Relaxed structures: RbK2TlCl4

In RbK2TlCl4, one Cl atom in 16 (next to 3 K, 1 Rb and 2 Tl) was replaced by S, Se or Br. All runs used one cell of 32 atoms, in which the atoms and the lattice relaxed.

S substituting for Cl (next to 3 K, 1 Rb and 2 Tl) in RbK2TlCl4 (P2/m), 1 in 16, spin-polarized, relaxed in HSE06:
32
Lattice="5.27 0 7.4744 -7.9121 9.1129 0.0099 -7.9121 -9.1129 0.0099" pbc="T T T"
Rb -7.917 -4.554 0.011
Rb -7.955 0 0.05
Rb -7.917 4.554 0.011
Cl -2.652 -4.565 1.947
Cl -2.683 0 1.894
Cl -2.652 4.565 1.947
Cl -6.597 -6.848 1.972
Cl -6.567 -2.28 1.959
Cl -10.575 0 1.954
Cl -6.567 2.28 1.959
Cl -6.597 6.848 1.972
K -5.277 -4.56 3.74
K -1.352 -2.29 3.707
K -13.139 0 3.745
K -5.293 0 3.745
K -1.352 2.29 3.707
K -5.277 4.56 3.74
K -9.231 -2.287 3.75
K -9.231 2.287 3.75
Cl -3.969 -6.824 5.539
Cl -7.919 -4.584 5.519
Cl -3.97 -2.27 5.523
Cl -7.901 0 5.541
Cl -3.97 2.27 5.523
Cl -7.919 4.584 5.519
Cl -3.969 6.824 5.539
S 0.238 0 5.864
Tl 1.27 -2.154 7.411
Tl 1.27 2.154 7.411
Tl -6.603 -2.313 7.486
Rb -10.544 0 7.475
Tl -6.603 2.313 7.486

S substituting for Cl (next to 3 K, 1 Rb and 2 Tl) in RbK2TlCl4 (P2/m), 1 in 16, spin-polarized, relaxed in PBEsol:
32
Lattice="5.1528 0 7.3065 -7.7417 8.9405 0.0136 -7.7417 -8.9405 0.0136" pbc="T T T"
Rb -7.747 -4.468 0.016
Tl -11.616 -2.268 0.022
Rb -7.777 0 0.047
Tl -11.616 2.268 0.022
Rb -7.747 4.468 0.016
Cl -2.657 0 1.809
Cl -6.439 -6.716 1.922
Cl -2.601 -4.456 1.897
Cl -6.405 -2.24 1.905
Cl -10.361 0 1.914
Cl -6.405 2.24 1.905
Cl -2.601 4.456 1.897
Cl -6.439 6.716 1.922
K -5.159 -4.469 3.657
K -9.036 -2.247 3.669
K -1.301 -2.207 3.654
K -12.879 0 3.681
K -5.181 0 3.661
K -9.036 2.247 3.669
K -1.301 2.207 3.654
K -5.159 4.469 3.657
Cl -3.91 -6.692 5.432
Cl -7.738 -4.495 5.417
Cl -3.899 -2.225 5.409
Cl -7.728 0 5.43
Cl -3.899 2.225 5.409
Cl -7.738 4.495 5.417
Cl -3.91 6.692 5.432
S 0.242 0 5.766
Tl 1.222 -2.116 7.218
Tl 1.222 2.116 7.218
Rb -10.325 0 7.314

S substituting for Cl (next to 3 K, 1 Rb and 2 Tl) in RbK2TlCl4 (P2/m), 1 in 16, spin-polarized, relaxed in r2SCAN:
32
Lattice="5.2065 0 7.4117 -7.8248 9.0236 0.0154 -7.8248 -9.0236 0.0154" pbc="T T T"
Rb -7.829 -4.511 0.017
Rb -7.829 4.511 0.017
Rb -7.873 0 0.056
Cl -2.626 -4.499 1.939
Cl -2.667 0 1.872
Cl -2.626 4.499 1.939
Cl -6.516 -6.78 1.965
Cl -6.49 -2.259 1.95
Cl -10.469 0 1.955
Cl -6.49 2.259 1.95
Cl -6.516 6.78 1.965
K -5.217 -4.511 3.713
K -9.134 -2.265 3.723
K -1.323 -2.235 3.699
K -13.004 0 3.73
K -5.236 0 3.714
K -1.323 2.235 3.699
K -9.134 2.265 3.723
K -5.217 4.511 3.713
Cl -3.935 -6.755 5.491
Cl -7.831 -4.535 5.477
Cl -3.937 -2.247 5.478
Cl -7.814 0 5.497
Cl -3.937 2.247 5.478
Cl -7.831 4.535 5.477
Cl -3.935 6.755 5.491
S 0.233 0 5.826
Tl 1.245 -2.148 7.341
Tl 1.245 2.148 7.341
Tl -6.538 -2.29 7.431
Rb -10.438 0 7.422
Tl -6.538 2.29 7.431

Se substituting for Cl (next to 3 K, 1 Rb and 2 Tl) in RbK2TlCl4 (P2/m), 1 in 16, spin-polarized, relaxed in HSE06:
32
Lattice="5.2875 0 7.5047 -7.9385 9.1161 0.01 -7.9385 -9.1161 0.01" pbc="T T T"
Rb -8.024 0 0.073
Cl -2.689 0 1.915
Cl -6.617 -6.841 1.962
Cl -2.662 -4.59 1.954
Cl -6.591 -2.287 1.977
Cl -10.606 0 1.965
Cl -6.591 2.287 1.977
Cl -2.662 4.59 1.954
Cl -6.617 6.841 1.962
K -1.374 -2.313 3.699
K -13.142 0 3.721
K -1.374 2.313 3.699
K -5.3 -4.574 3.762
K -9.256 -2.285 3.774
K -5.312 0 3.76
K -9.256 2.285 3.774
K -5.3 4.574 3.762
Cl -7.945 -4.588 5.546
Cl -3.996 -2.275 5.543
Cl -3.996 2.275 5.543
Cl -7.945 4.588 5.546
Cl -3.966 -6.821 5.559
Cl -7.93 0 5.565
Cl -3.966 6.821 5.559
Se 0.212 0 5.836
Rb -2.65 -4.543 7.509
Tl -6.637 -2.311 7.503
Tl 1.311 -2.213 7.506
Rb -10.589 0 7.505
Tl 1.311 2.213 7.506
Tl -6.637 2.311 7.503
Rb -2.65 4.543 7.509

Se substituting for Cl (next to 3 K, 1 Rb and 2 Tl) in RbK2TlCl4 (P2/m), 1 in 16, spin-polarized, relaxed in PBEsol:
32
Lattice="5.1667 0 7.3329 -7.7661 8.9475 0.0161 -7.7661 -8.9475 0.0161" pbc="T T T"
Rb -7.847 0 0.071
Cl -2.66 0 1.832
Cl -6.46 -6.716 1.916
Cl -2.611 -4.486 1.906
Cl -6.427 -2.246 1.922
Cl -10.39 0 1.927
Cl -6.427 2.246 1.922
Cl -2.611 4.486 1.906
Cl -6.46 6.716 1.916
K -1.327 -2.237 3.641
K -1.327 2.237 3.641
K -5.184 -4.484 3.678
K -9.059 -2.244 3.695
K -12.878 0 3.66
K -5.198 0 3.673
K -9.059 2.244 3.695
K -5.184 4.484 3.678
Cl -3.907 -6.692 5.449
Cl -7.763 -4.496 5.445
Cl -3.925 -2.231 5.428
Cl -3.925 2.231 5.428
Cl -7.763 4.496 5.445
Cl -3.907 6.692 5.449
Cl -7.755 0 5.456
Se 0.223 0 5.755
Rb -2.602 -4.461 7.345
Tl -6.496 -2.263 7.345
Tl 1.258 -2.18 7.306
Rb -10.371 0 7.345
Tl 1.258 2.18 7.306
Tl -6.496 2.263 7.345
Rb -2.602 4.461 7.345

Se substituting for Cl (next to 3 K, 1 Rb and 2 Tl) in RbK2TlCl4 (P2/m), 1 in 16, spin-polarized, relaxed in r2SCAN:
32
Lattice="5.2243 0 7.4373 -7.8518 9.0307 0.0157 -7.8518 -9.0307 0.0157" pbc="T T T"
Rb -7.943 0 0.076
Cl -2.671 0 1.892
Cl -6.54 -6.779 1.955
Cl -2.632 -4.538 1.95
Cl -6.513 -2.264 1.963
Cl -10.5 0 1.965
Cl -6.513 2.264 1.963
Cl -2.632 4.538 1.95
Cl -6.54 6.779 1.955
K -5.242 -4.528 3.73
K -9.156 -2.26 3.748
K -1.352 -2.267 3.685
K -13.012 0 3.705
K -5.251 0 3.723
K -9.156 2.26 3.748
K -1.352 2.267 3.685
K -5.242 4.528 3.73
Cl -3.936 -6.755 5.509
Cl -7.858 -4.54 5.499
Cl -3.963 -2.253 5.493
Cl -7.842 0 5.521
Cl -3.963 2.253 5.493
Cl -7.858 4.54 5.499
Cl -3.936 6.755 5.509
Se 0.213 0 5.808
Rb -2.628 -4.502 7.448
Tl -6.57 -2.286 7.447
Tl 1.284 -2.208 7.426
Rb -10.485 0 7.448
Tl 1.284 2.208 7.426
Tl -6.57 2.286 7.447
Rb -2.628 4.502 7.448

Br substituting for Cl (next to 3 K, 1 Rb and 2 Tl) in RbK2TlCl4 (P2/m), 1 in 16, relaxed in HSE06:
32
Lattice="5.2877 0 7.5061 -7.9299 9.1594 0.0037 -7.9299 -9.1594 0.0037" pbc="T T T"
Tl -3.944 -2.329 0.034
Rb -7.993 0 0.042
Rb -0.008 0 0.001
Tl -3.944 2.329 0.034
Cl -6.596 -6.864 1.949
Cl -6.596 6.864 1.949
Cl -2.649 -4.634 1.964
Cl -6.59 -2.292 1.966
Cl -10.584 0 1.965
Cl -2.655 0 1.956
Cl -6.59 2.292 1.966
Cl -2.649 4.634 1.964
K -1.353 -2.345 3.713
K -13.155 0 3.715
K -1.353 2.345 3.713
K -5.293 -4.593 3.759
K -9.241 -2.28 3.772
K -5.283 0 3.751
K -9.241 2.28 3.772
K -5.293 4.593 3.759
Cl -3.99 -2.295 5.544
Cl -3.99 2.295 5.544
Cl -3.972 -6.866 5.553
Cl -7.916 -4.574 5.561
Cl -7.914 0 5.563
Br 0.037 0 5.587
Cl -7.916 4.574 5.561
Cl -3.972 6.866 5.553
Rb -2.639 -4.567 7.503
Tl -6.617 -2.292 7.5
Tl -6.617 2.292 7.5
Rb -2.639 4.567 7.503

Br substituting for Cl (next to 3 K, 1 Rb and 2 Tl) in RbK2TlCl4 (P2/m), 1 in 16, relaxed in PBEsol:
32
Lattice="5.1809 0 7.3595 -7.7705 8.9794 0.0042 -7.7705 -8.9794 0.0042" pbc="T T T"
Tl -3.862 -2.29 0.036
Rb -7.833 0 0.039
Rb -0.009 0 0
Tl -3.862 2.29 0.036
Cl -6.455 -6.73 1.907
Cl -2.603 -4.551 1.917
Cl -6.447 -2.246 1.921
Cl -10.38 0 1.915
Cl -2.611 0 1.906
Cl -6.447 2.246 1.921
Cl -2.603 4.551 1.917
Cl -6.455 6.73 1.907
K -1.327 -2.298 3.639
K -12.894 0 3.641
K -1.327 2.298 3.639
K -5.187 -4.503 3.685
K -9.053 -2.234 3.702
K -5.177 0 3.677
K -9.053 2.234 3.702
K -5.187 4.503 3.685
Cl -3.904 -6.732 5.45
Cl -3.92 -2.249 5.441
Cl -3.92 2.249 5.441
Cl -3.904 6.732 5.45
Cl -7.748 -4.487 5.465
Cl -7.746 0 5.467
Br 0.045 0 5.489
Cl -7.748 4.487 5.465
Rb -2.588 -4.477 7.357
Tl -6.484 -2.245 7.356
Tl -6.484 2.245 7.356
Rb -2.588 4.477 7.357

Br substituting for Cl (next to 3 K, 1 Rb and 2 Tl) in RbK2TlCl4 (P2/m), 1 in 16, relaxed in r2SCAN:
32
Lattice="5.2313 0 7.4578 -7.8463 9.065 0.0043 -7.8463 -9.065 0.0043" pbc="T T T"
Tl -3.897 -2.316 0.039
Rb -7.913 0 0.04
Tl -3.897 2.316 0.039
Cl -6.525 -6.794 1.944
Cl -2.632 0 1.946
Cl -6.525 6.794 1.944
Cl -2.623 -4.596 1.959
Cl -6.516 -2.267 1.958
Cl -10.477 0 1.959
Cl -6.516 2.267 1.958
Cl -2.623 4.596 1.959
K -5.238 -4.546 3.733
K -1.34 -2.32 3.689
K -13.021 0 3.692
K -5.228 0 3.725
K -1.34 2.32 3.689
K -5.238 4.546 3.733
K -9.141 -2.253 3.752
K -9.141 2.253 3.752
Cl -3.935 -6.797 5.509
Cl -7.83 -4.529 5.521
Cl -3.953 -2.271 5.5
Cl -7.825 0 5.525
Cl -3.953 2.271 5.5
Cl -7.83 4.529 5.521
Cl -3.935 6.797 5.509
Br 0.039 0 5.552
Rb -2.614 -4.52 7.455
Tl -6.547 -2.266 7.454
Rb 5.222 0 7.456
Tl -6.547 2.266 7.454
Rb -2.614 4.52 7.455
